Relaxed structures: MgO

Films of MgO with (001) faces were cut to different thicknesses. Each has the bulk's composition, and bare surfaces. The in-plane lattice was held at the bulk's, and all atoms relaxed.

The (001) surface of MgO (Fm-3m), 4.2 Å film, relaxed in PBEsol (VASP):
4
Lattice="2.9767 0 0 0 2.9767 0 0 0 15.1049" pbc="T T F"
O 0 0 6.469
Mg 1.488 1.488 6.528
Mg 0 0 8.577
O 1.488 1.488 8.636

The (001) surface of MgO (Fm-3m), 4.2 Å film, relaxed in PBE+D3 (SIESTA):
4
Lattice="2.9944 0 0 0 2.9944 0 0 0 15.1049" pbc="T T F"
O 0 0 6.452
Mg 1.497 1.497 6.51
Mg 0 0 8.595
O 1.497 1.497 8.653

The (001) surface of MgO (Fm-3m), 8.4 Å film, relaxed in PBE+D3 (SIESTA):
8
Lattice="2.9944 0 0 0 2.9944 0 0 0 19.3146" pbc="T T F"
O 0 0 6.436
Mg 1.497 1.497 6.486
Mg 0 0 8.589
O 1.497 1.497 8.599
O 0 0 10.716
Mg 1.497 1.497 10.725
Mg 0 0 12.828
O 1.497 1.497 12.878

The (001) surface of MgO (Fm-3m), 12.6 Å film, relaxed in PBE+D3 (SIESTA):
12
Lattice="2.9944 0 0 0 2.9944 0 0 0 23.5244" pbc="T T F"
O 0 0 6.43
Mg 1.497 1.497 6.481
Mg 0 0 8.58
O 1.497 1.497 8.588
O 0 0 10.703
Mg 1.497 1.497 10.706
Mg 0 0 12.818
O 1.497 1.497 12.822
O 0 0 14.936
Mg 1.497 1.497 14.944
Mg 0 0 17.043
O 1.497 1.497 17.094

The (001) surface of MgO (Fm-3m), 16.8 Å film, relaxed in PBEsol (VASP):
16
Lattice="2.9767 0 0 0 2.9767 0 0 0 27.7341" pbc="T T F"
O 0 0 6.469
Mg 1.488 1.488 6.517
Mg 0 0 8.597
O 1.488 1.488 8.605
O 0 0 10.707
Mg 1.488 1.488 10.708
Mg 0 0 12.814
O 1.488 1.488 12.814
O 0 0 14.92
Mg 1.488 1.488 14.92
Mg 0 0 17.026
O 1.488 1.488 17.027
O 0 0 19.129
Mg 1.488 1.488 19.137
Mg 0 0 21.217
O 1.488 1.488 21.265

The (001) surface of MgO (Fm-3m), 16.8 Å film, relaxed in PBE+D3 (SIESTA):
16
Lattice="2.9944 0 0 0 2.9944 0 0 0 27.7341" pbc="T T F"
O 0 0 6.415
Mg 1.497 1.497 6.465
Mg 0 0 8.567
O 1.497 1.497 8.574
O 0 0 10.69
Mg 1.497 1.497 10.692
Mg 0 0 12.809
O 1.497 1.497 12.809
O 0 0 14.925
Mg 1.497 1.497 14.925
Mg 0 0 17.042
O 1.497 1.497 17.044
O 0 0 19.16
Mg 1.497 1.497 19.167
Mg 0 0 21.269
O 1.497 1.497 21.319
